Relaxed structures: TiCoPtCu

In TiCoPtCu, one Cu atom in 8 was replaced by Li, Mn or Cd. All runs used one cell of 32 atoms, in which the atoms and the lattice relaxed.

TiCoPtCu (Pmmm), relaxed in HSE06:
{"group": "Pmmm", "cell": {"a": 3.46, "b": 3.775, "c": 3.936}, "sites": [["Co", "1f", 0.5, 0.5, 0], ["Cu", "1g", 0, 0.5, 0.5], ["Pt", "1d", 0.5, 0, 0.5], ["Ti", "1a", 0, 0, 0]]}

TiCoPtCu (Pmmm), relaxed in HISS:
{"group": "Pmmm", "cell": {"a": 3.417, "b": 3.786, "c": 3.938}, "sites": [["Co", "1f", 0.5, 0.5, 0], ["Cu", "1g", 0, 0.5, 0.5], ["Pt", "1d", 0.5, 0, 0.5], ["Ti", "1a", 0, 0, 0]]}

Li substituting for Cu in TiCoPtCu (Pmmm), 1 in 8, relaxed in PBEsol:
{"group": "Fmmm", "cell": {"a": 7.828, "b": 13.977, "c": 14.841}, "sites": [["Co", "16k", 0.25, 0.125, 0.25], ["Co", "16o", 0.2477, 0.1253, 0], ["Cu", "4a", 0, 0, 0], ["Cu", "8c", 0, 0.25, 0.25], ["Cu", "8h", 0, 0.2484, 0.5], ["Cu", "8i", 0, 0, 0.2502], ["Li", "4b", 0, 0, 0.5], ["Pt", "16m", 0, 0.1232, 0.3758], ["Pt", "16m", 0, 0.1255, 0.1251], ["Ti", "16j", 0.25, 0.25, 0.1246], ["Ti", "16n", 0.2484, 0, 0.1257]]}

Li substituting for Cu in TiCoPtCu (Pmmm), 1 in 8, relaxed in r2SCAN:
{"group": "Fmmm", "cell": {"a": 7.878, "b": 13.97, "c": 14.98}, "sites": [["Co", "16k", 0.25, 0.125, 0.25], ["Co", "16o", 0.2474, 0.1253, 0], ["Cu", "4a", 0, 0, 0], ["Cu", "8c", 0, 0.25, 0.25], ["Cu", "8h", 0, 0.2482, 0.5], ["Cu", "8i", 0, 0, 0.2501], ["Li", "4b", 0, 0, 0.5], ["Pt", "16m", 0, 0.1231, 0.3757], ["Pt", "16m", 0, 0.1256, 0.1251], ["Ti", "16j", 0.25, 0.25, 0.1245], ["Ti", "16n", 0.2484, 0, 0.1257]]}

Mn substituting for Cu in TiCoPtCu (Pmmm), 1 in 8, spin-polarized, relaxed in PBEsol:
{"group": "Fmmm", "cell": {"a": 7.733, "b": 14.241, "c": 14.779}, "sites": [["Co", "16k", 0.25, 0.1258, 0.25], ["Co", "16o", 0.2497, 0.1253, 0], ["Cu", "4a", 0, 0, 0], ["Cu", "8c", 0, 0.25, 0.25], ["Cu", "8h", 0, 0.2494, 0], ["Cu", "8i", 0, 0, 0.2497], ["Mn", "4b", 0, 0, 0.5], ["Pt", "16m", 0, 0.1249, 0.1253], ["Pt", "16m", 0, 0.1256, 0.3743], ["Ti", "16j", 0.25, 0.25, 0.1253], ["Ti", "16n", 0.2467, 0, 0.378]]}

Mn substituting for Cu in TiCoPtCu (Pmmm), 1 in 8, spin-polarized, relaxed in r2SCAN (doubtful):
{"group": "Fmmm", "cell": {"a": 7.842, "b": 14.054, "c": 15.167}, "sites": [["Co", "16k", 0.25, 0.1257, 0.25], ["Co", "16o", 0.2486, 0.1228, 0.5], ["Cu", "4b", 0, 0, 0.5], ["Cu", "8c", 0, 0.25, 0.25], ["Cu", "8h", 0, 0.2496, 0], ["Cu", "8i", 0, 0, 0.2499], ["Mn", "4a", 0, 0, 0], ["Pt", "16m", 0, 0.1248, 0.1261], ["Pt", "16m", 0, 0.1257, 0.3742], ["Ti", "16j", 0.25, 0.25, 0.1252], ["Ti", "16n", 0.2464, 0, 0.3713]]}

Cd substituting for Cu in TiCoPtCu (Pmmm), 1 in 8, relaxed in PBEsol:
{"group": "Fmmm", "cell": {"a": 7.836, "b": 14.062, "c": 15.038}, "sites": [["Cd", "4b", 0, 0, 0.5], ["Co", "16k", 0.25, 0.1248, 0.25], ["Co", "16o", 0.2451, 0.128, 0], ["Cu", "4a", 0, 0, 0], ["Cu", "8c", 0, 0.25, 0.25], ["Cu", "8h", 0, 0.2483, 0.5], ["Cu", "8i", 0, 0, 0.2502], ["Pt", "16m", 0, 0.1258, 0.125], ["Pt", "16m", 0, 0.1273, 0.3712], ["Ti", "16j", 0.25, 0.25, 0.1235], ["Ti", "16n", 0.2443, 0, 0.1306]]}

Cd substituting for Cu in TiCoPtCu (Pmmm), 1 in 8, relaxed in r2SCAN:
{"group": "Fmmm", "cell": {"a": 7.883, "b": 14.066, "c": 15.177}, "sites": [["Cd", "4b", 0, 0, 0.5], ["Co", "16k", 0.25, 0.1249, 0.25], ["Co", "16o", 0.2447, 0.1281, 0], ["Cu", "4a", 0, 0, 0], ["Cu", "8c", 0, 0.25, 0.25], ["Cu", "8h", 0, 0.2481, 0.5], ["Cu", "8i", 0, 0, 0.2502], ["Pt", "16m", 0, 0.1258, 0.125], ["Pt", "16m", 0, 0.1273, 0.3711], ["Ti", "16j", 0.25, 0.25, 0.1234], ["Ti", "16n", 0.2442, 0, 0.1307]]}

Cd substituting for Cu in TiCoPtCu (Pmmm), 1 in 8, relaxed in HSE06:
{"group": "Fmmm", "cell": {"a": 7.917, "b": 13.835, "c": 15.325}, "sites": [["Cd", "4b", 0, 0, 0.5], ["Co", "16k", 0.25, 0.1249, 0.25], ["Co", "16o", 0.245, 0.128, 0], ["Cu", "4a", 0, 0, 0], ["Cu", "8c", 0, 0.25, 0.25], ["Cu", "8h", 0, 0.248, 0.5], ["Cu", "8i", 0, 0, 0.2499], ["Pt", "16m", 0, 0.126, 0.125], ["Pt", "16m", 0, 0.127, 0.3712], ["Ti", "16j", 0.25, 0.25, 0.1234], ["Ti", "16n", 0.2442, 0, 0.131]]}

Cd substituting for Cu in TiCoPtCu (Pmmm), 1 in 8, relaxed in HISS:
{"group": "Fmmm", "cell": {"a": 7.932, "b": 13.644, "c": 15.379}, "sites": [["Cd", "4b", 0, 0, 0.5], ["Co", "16k", 0.25, 0.1252, 0.25], ["Co", "16o", 0.245, 0.1277, 0], ["Cu", "4a", 0, 0, 0], ["Cu", "8c", 0, 0.25, 0.25], ["Cu", "8h", 0, 0.2479, 0.5], ["Cu", "8i", 0, 0, 0.2498], ["Pt", "16m", 0, 0.1261, 0.125], ["Pt", "16m", 0, 0.1269, 0.3712], ["Ti", "16j", 0.25, 0.25, 0.1236], ["Ti", "16n", 0.2442, 0, 0.131]]}
